Relaxed structures: Y2Rh3Ge

In Y2Rh3Ge, one Y atom in 8 was replaced by Ca, La or Dy. All runs used one cell of 24 atoms, in which the atoms and the lattice relaxed.

Y2Rh3Ge (R-3m), relaxed in r2SCAN:
{"group": "R-3m", "cell": {"a": 5.571, "c": 11.824}, "sites": [["Ge", "3a", 0, 0, 0], ["Rh", "9d", 0, 0.5, 0.5], ["Y", "6c", 0, 0, 0.3706]]}

Y2Rh3Ge (R-3m), relaxed in PBEsol:
{"group": "R-3m", "cell": {"a": 5.515, "c": 11.79}, "sites": [["Ge", "3a", 0, 0, 0], ["Rh", "9d", 0, 0.5, 0.5], ["Y", "6c", 0, 0, 0.3715]]}

Y2Rh3Ge (R-3m), relaxed in r2SCAN+SOC:
{"group": "R-3m", "cell": {"a": 5.57, "c": 11.825}, "sites": [["Ge", "3a", 0, 0, 0], ["Rh", "9d", 0, 0.5, 0.5], ["Y", "6c", 0, 0, 0.3706]]}

Y2Rh3Ge (R-3m), relaxed in HSE06:
{"group": "R-3m", "cell": {"a": 5.589, "c": 11.676}, "sites": [["Ge", "3a", 0, 0, 0], ["Rh", "9d", 0, 0.5, 0.5], ["Y", "6c", 0, 0, 0.3689]]}

Y2Rh3Ge (R-3m), relaxed in HSE12s:
{"group": "R-3m", "cell": {"a": 5.585, "c": 11.632}, "sites": [["Ge", "3a", 0, 0, 0], ["Rh", "9d", 0, 0.5, 0.5], ["Y", "6c", 0, 0, 0.3684]]}

Ca substituting for Y in Y2Rh3Ge (R-3m), 1 in 8, relaxed in r2SCAN:
{"group": "R3m", "cell": {"a": 11.143, "c": 11.815}, "sites": [["Ca", "3a", 0, 0, 0.3701], ["Ge", "3a", 0, 0, 0.9986], ["Ge", "9b", 0.0012, 0.5006, 0.0002], ["Rh", "9b", 0.0836, 0.1673, 0.1627], ["Rh", "9b", 0.166, 0.083, 0.8325], ["Rh", "18c", 0.0008, 0.2525, 0.5021], ["Y", "3a", 0, 0, 0.6259], ["Y", "9b", 0.0004, 0.5002, 0.3712], ["Y", "9b", 0.1684, 0.3368, 0.9644]]}

Ca substituting for Y in Y2Rh3Ge (R-3m), 1 in 8, relaxed in PBEsol:
{"group": "R3m", "cell": {"a": 11.034, "c": 11.78}, "sites": [["Ca", "3a", 0, 0, 0.3709], ["Ge", "3a", 0, 0, 0.9986], ["Ge", "9b", 0.0013, 0.5007, 0.0003], ["Rh", "9b", 0.0836, 0.1672, 0.163], ["Rh", "9b", 0.1661, 0.083, 0.8325], ["Rh", "18c", 0.0007, 0.2524, 0.502], ["Y", "3a", 0, 0, 0.625], ["Y", "9b", 0.0004, 0.5002, 0.372], ["Y", "9b", 0.1683, 0.3366, 0.9633]]}

Ca substituting for Y in Y2Rh3Ge (R-3m), 1 in 8, relaxed in HSE06:
{"group": "R3m", "cell": {"a": 11.183, "c": 11.671}, "sites": [["Ca", "3a", 0, 0, 0.3691], ["Ge", "3a", 0, 0, 0.9986], ["Ge", "9b", 0.0012, 0.5006, 0.0002], ["Rh", "9b", 0.0837, 0.1675, 0.162], ["Rh", "9b", 0.1659, 0.083, 0.8326], ["Rh", "18c", 0.0008, 0.2528, 0.5022], ["Y", "3a", 0, 0, 0.6277], ["Y", "9b", 0.0004, 0.5002, 0.3697], ["Y", "9b", 0.1685, 0.3371, 0.9661]]}

Ca substituting for Y in Y2Rh3Ge (R-3m), 1 in 8, relaxed in HSE12s:
{"group": "R3m", "cell": {"a": 11.176, "c": 11.624}, "sites": [["Ca", "3a", 0, 0, 0.3687], ["Ge", "3a", 0, 0, 0.9986], ["Ge", "9b", 0.0011, 0.5006, 0.0002], ["Rh", "9b", 0.0837, 0.1675, 0.162], ["Rh", "9b", 0.1659, 0.0829, 0.8325], ["Rh", "18c", 0.0008, 0.2528, 0.5021], ["Y", "3a", 0, 0, 0.6283], ["Y", "9b", 0.0003, 0.5001, 0.3692], ["Y", "9b", 0.1686, 0.3372, 0.9666]]}

La substituting for Y in Y2Rh3Ge (R-3m), 1 in 8, relaxed in r2SCAN:
{"group": "R3m", "cell": {"a": 11.181, "c": 11.851}, "sites": [["Ge", "3a", 0, 0, 0.0005], ["Ge", "9b", 0.1691, 0.3381, 0.3334], ["La", "3a", 0, 0, 0.3677], ["Rh", "9b", 0.0838, 0.1676, 0.1644], ["Rh", "9b", 0.1655, 0.0828, 0.8338], ["Rh", "18c", 0.0007, 0.2535, 0.5009], ["Y", "3a", 0, 0, 0.6281], ["Y", "9b", 0.0015, 0.5008, 0.3711], ["Y", "9b", 0.003, 0.5015, 0.6301]]}

La substituting for Y in Y2Rh3Ge (R-3m), 1 in 8, relaxed in PBEsol:
{"group": "R3m", "cell": {"a": 11.066, "c": 11.812}, "sites": [["Ge", "3a", 0, 0, 0.0004], ["Ge", "9b", 0.1688, 0.3376, 0.3334], ["La", "3a", 0, 0, 0.3695], ["Rh", "9b", 0.0837, 0.1675, 0.1648], ["Rh", "9b", 0.1656, 0.0828, 0.8338], ["Rh", "18c", 0.0006, 0.2531, 0.5007], ["Y", "3a", 0, 0, 0.6272], ["Y", "9b", 0.0013, 0.5007, 0.3719], ["Y", "9b", 0.0024, 0.5012, 0.629]]}

La substituting for Y in Y2Rh3Ge (R-3m), 1 in 8, relaxed in r2SCAN+SOC:
{"group": "R3m", "cell": {"a": 11.18, "c": 11.852}, "sites": [["Ge", "3a", 0, 0, 0.0005], ["Ge", "9b", 0.1691, 0.3381, 0.3334], ["La", "3a", 0, 0, 0.3678], ["Rh", "9b", 0.0838, 0.1676, 0.1644], ["Rh", "9b", 0.1655, 0.0828, 0.8339], ["Rh", "18c", 0.0007, 0.2535, 0.5009], ["Y", "3a", 0, 0, 0.6281], ["Y", "9b", 0.0015, 0.5007, 0.3711], ["Y", "9b", 0.0029, 0.5015, 0.63]]}

La substituting for Y in Y2Rh3Ge (R-3m), 1 in 8, relaxed in HSE06:
{"group": "R3m", "cell": {"a": 11.207, "c": 11.721}, "sites": [["Ge", "3a", 0, 0, 0.0001], ["Ge", "9b", 0.1688, 0.3375, 0.3333], ["La", "3a", 0, 0, 0.3664], ["Rh", "9b", 0.0837, 0.1674, 0.1642], ["Rh", "9b", 0.1656, 0.0828, 0.8337], ["Rh", "18c", 0.0006, 0.2535, 0.5009], ["Y", "3a", 0, 0, 0.63], ["Y", "9b", 0.0017, 0.5009, 0.3698], ["Y", "9b", 0.0035, 0.5018, 0.6318]]}

La substituting for Y in Y2Rh3Ge (R-3m), 1 in 8, relaxed in HSE12s:
{"group": "R3m", "cell": {"a": 11.199, "c": 11.682}, "sites": [["Ge", "3a", 0, 0, 0.9999], ["Ge", "9b", 0.1687, 0.3375, 0.3332], ["La", "3a", 0, 0, 0.3666], ["Rh", "9b", 0.0837, 0.1673, 0.1641], ["Rh", "9b", 0.1657, 0.0828, 0.8336], ["Rh", "18c", 0.0006, 0.2535, 0.5009], ["Y", "3a", 0, 0, 0.631], ["Y", "9b", 0.0016, 0.5008, 0.3693], ["Y", "9b", 0.0035, 0.5018, 0.6323]]}
